Relaxed structures: LiPtIn2

One point defect at a time was put into LiPtIn2: Li vacancy; Li-on-In antisite; Pt-on-In antisite. The perfect cell has 32 atoms. Its lattice was held, and the atoms relaxed.

A neutral Li vacancy in LiPtIn2 (Fm-3m), 32-atom cell, relaxed in PBE (VASP):
{"group": "Fm-3m", "cell": {"a": 13.24}, "sites": [["In", "32f", 0.1211, 0.1211, 0.1211], ["In", "32f", 0.126, 0.126, 0.374], ["Li", "4b", 0, 0, 0.5], ["Li", "24d", 0, 0.25, 0.25], ["Pt", "8c", 0.25, 0.25, 0.25], ["Pt", "24e", 0, 0, 0.2532]]}

A neutral Li-on-In antisite in LiPtIn2 (Fm-3m), 32-atom cell, relaxed in PBE (VASP):
{"group": "F-43m", "cell": {"a": 13.24}, "sites": [["In", "4b", 0, 0, 0.5], ["In", "4c", 0.25, 0.25, 0.25], ["In", "4d", 0.25, 0.25, 0.75], ["In", "24f", 0, 0, 0.2448], ["In", "24g", 0.0005, 0.25, 0.25], ["Li", "4a", 0, 0, 0], ["Li", "16e", 0.1212, 0.1212, 0.1212], ["Li", "16e", 0.1236, 0.1236, 0.6236], ["Pt", "16e", 0.1246, 0.1246, 0.3754], ["Pt", "16e", 0.1262, 0.1262, 0.8738]]}

A neutral Pt-on-In antisite in LiPtIn2 (Fm-3m), 32-atom cell, relaxed in PBE (VASP):
{"group": "F-43m", "cell": {"a": 13.24}, "sites": [["In", "4b", 0, 0, 0.5], ["In", "4c", 0.25, 0.25, 0.25], ["In", "4d", 0.25, 0.25, 0.75], ["In", "24f", 0, 0, 0.2428], ["In", "24g", 0.0019, 0.25, 0.25], ["Li", "16e", 0.1175, 0.1175, 0.1175], ["Li", "16e", 0.1241, 0.1241, 0.6241], ["Pt", "4a", 0, 0, 0], ["Pt", "16e", 0.1243, 0.1243, 0.3757], ["Pt", "16e", 0.1287, 0.1287, 0.8713]]}
